Computed properties of VWNbO6 (Cm)

This crystal was built from VTiNbO6 (Cm; itself made from TiO2 by substitution) by replacing Ti by W.

Structure relaxed by PBE in the program VASP. Also run on that structure: r2SCAN (VASP). Relaxed separately: the machine-learned potential PET-OMat-S.

Computing times, on virtual CPUs of a shared server
Method | k-points | One run
PBE (VASP) | 10×7×10 | 4.2 min on 16 CPUs
r2SCAN (VASP) | 10×7×10 | 5.6 min on 16 CPUs
PET-OMat-S | n/a | under 1 s on 1 CPU
One run is the wall time to compute the 9-atom cell from scratch, at fixed geometry with those k-points, plus any analysis of its bands, orbitals and charges, which differs between methods.

The density of states is a broadened average over interpolated bands, and can be 20% or more from the value at the Fermi level itself. PBE often misses the gap of magnetic compounds like this one. The spins were started parallel, and another order may lie lower.

The crystal is monoclinic (Cm). Its primitive cell in POSCAR format:
VWNbO6
1.0
-2.9133 0 0
0 -0.2262 4.927
1.4567 7.4134 -0.1151
O W V Nb
6 1 1 1
Direct
0.4324 0.7011 0.8648
0.7696 0.7957 0.5392
0.0936 0.7928 0.1872
0.9059 0.1954 0.8118
0.2345 0.2201 0.4691
0.5685 0.3065 0.1369
0.9933 0.492 0.9866
0.3401 0.9743 0.6802
0.6621 0.0221 0.3243

Method | Formation energy (eV/atom) | Spin moment per atom (μB) | Volume per atom (Å³) | Density of states at E_F (states/eV per atom)
PBE | −2.216 | 0.24 | 11.82 | 0.49
PET-OMat-S | n/a | n/a | 12.65 | n/a
r2SCAN | n/a | 0.27 | n/a | 0.37

It has no band gap in PBE, and the states at the Fermi level are mainly V d, W d and Nb d.

At 0 K, PET-OMat-S finds it unstable, with imaginary vibration at the zone centre (down to 111i cm⁻¹).